Relaxed structures: VMnAl2B2

Biaxial strain was applied to VMnAl2B2 in the (001) plane. Positive strain is tensile. Indices refer to the conventional cell of the ordered crystal (Amm2). The atoms and the rest of the lattice relaxed, so that the only stress is the imposed one.

VMnAl2B2 (Amm2), -1% biaxial strain in the (001) plane, spin-polarized, relaxed in PBEsol (Quantum ESPRESSO):
{"group": "Amm2", "cell": {"a": 2.928, "b": 2.995, "c": 13.936}, "sites": [["Al", "2a", 0, 0, 0.3103], ["Al", "2b", 0.5, 0, 0.6927], ["B", "2a", 0, 0, 0.4665], ["B", "2b", 0.5, 0, 0.5312], ["Mn", "2b", 0.5, 0, 0.9166], ["V", "2a", 0, 0, 0.0827]]}

VMnAl2B2 (Amm2), +1% biaxial strain in the (001) plane, spin-polarized, relaxed in PBEsol (Quantum ESPRESSO):
{"group": "Amm2", "cell": {"a": 2.987, "b": 3.055, "c": 13.678}, "sites": [["Al", "2a", 0, 0, 0.3087], ["Al", "2b", 0.5, 0, 0.6943], ["B", "2a", 0, 0, 0.4667], ["B", "2b", 0.5, 0, 0.5308], ["Mn", "2b", 0.5, 0, 0.9164], ["V", "2a", 0, 0, 0.0832]]}

VMnAl2B2 (Amm2), +2% biaxial strain in the (001) plane, spin-polarized, relaxed in PBEsol (Quantum ESPRESSO):
{"group": "Amm2", "cell": {"a": 3.017, "b": 3.085, "c": 13.566}, "sites": [["Al", "2a", 0, 0, 0.3079], ["Al", "2b", 0.5, 0, 0.695], ["B", "2a", 0, 0, 0.4669], ["B", "2b", 0.5, 0, 0.5306], ["Mn", "2b", 0.5, 0, 0.9163], ["V", "2a", 0, 0, 0.0833]]}

VMnAl2B2 (Amm2), +2% biaxial strain in the (001) plane, other dimensions held, spin-polarized, relaxed in PBEsol (Quantum ESPRESSO):
{"group": "Amm2", "cell": {"a": 3.017, "b": 3.085, "c": 13.801}, "sites": [["Al", "2a", 0, 0, 0.3093], ["Al", "2b", 0.5, 0, 0.6936], ["B", "2a", 0, 0, 0.4671], ["B", "2b", 0.5, 0, 0.5303], ["Mn", "2b", 0.5, 0, 0.9173], ["V", "2a", 0, 0, 0.0824]]}
